Nb2V3Mo3 (Pmm2)

Nb2V3Mo3 was derived from Ta2W3Mo3 (Pmm2; itself made from W by substitution) by replacing W by V, then replacing Ta by Nb.

VASP relaxed the cell in PBE, with PBE PAW potentials (V_sv, Nb_sv, Mo_sv), a 500 eV cutoff, Gaussian smearing of 0.1 eV. A copy was also relaxed with the machine-learned potential PET-OMat-S.

Computing times, on virtual CPUs of a shared server
Method | k-points | One run
PBE (VASP) | 11×8×4 | 3.1 min on 4 CPUs
r2SCAN (VASP) | 11×8×4 | 5.2 min on 6 CPUs
PET-OMat-S | n/a | under 1 s on 1 CPU
One run is the wall time to compute the 8-atom cell from scratch, at fixed geometry with those k-points, plus any analysis of its bands, orbitals and charges, which differs between methods.

The density of states is a broadened average over interpolated bands, and can be 20% or more from the value at the Fermi level itself.

The crystal is orthorhombic (Pmm2). Its primitive cell in JSON:
{"lattice_angstrom": [[3.1423, 0.0, 0.0], [0.0, 4.4963, 0.0], [0.0, 0.0, 8.7611]], "species": ["Mo", "Mo", "Mo", "Nb", "Nb", "V", "V", "V"], "fractional": [[0.5, 0.0, 0.756], [0.5, 0.0, 0.2437], [0.0, 0.5, 0.2404], [0.0, 0.5, 0.7592], [0.5, 0.5, 0.493], [0.0, 0.0, 0.0014], [0.5, 0.5, 0.0079], [0.0, 0.0, 0.4983]]}

Property | Method and value
Formation energy (eV/atom) | PBE gives −0.054, PET-OMat-S gives −0.040
Volume per atom (Å³) | PBE gives 15.47, PET-OMat-S gives 15.52
Bulk modulus (GPa) | PET-OMat-S gives 200
Density of states at E_F (states/eV per atom) | PBE gives 1.03

It has no band gap in PBE, and the states at the Fermi level are mainly V d and Mo d.

At 0 K, PET-OMat-S finds no imaginary vibration in a supercell of 64 atoms.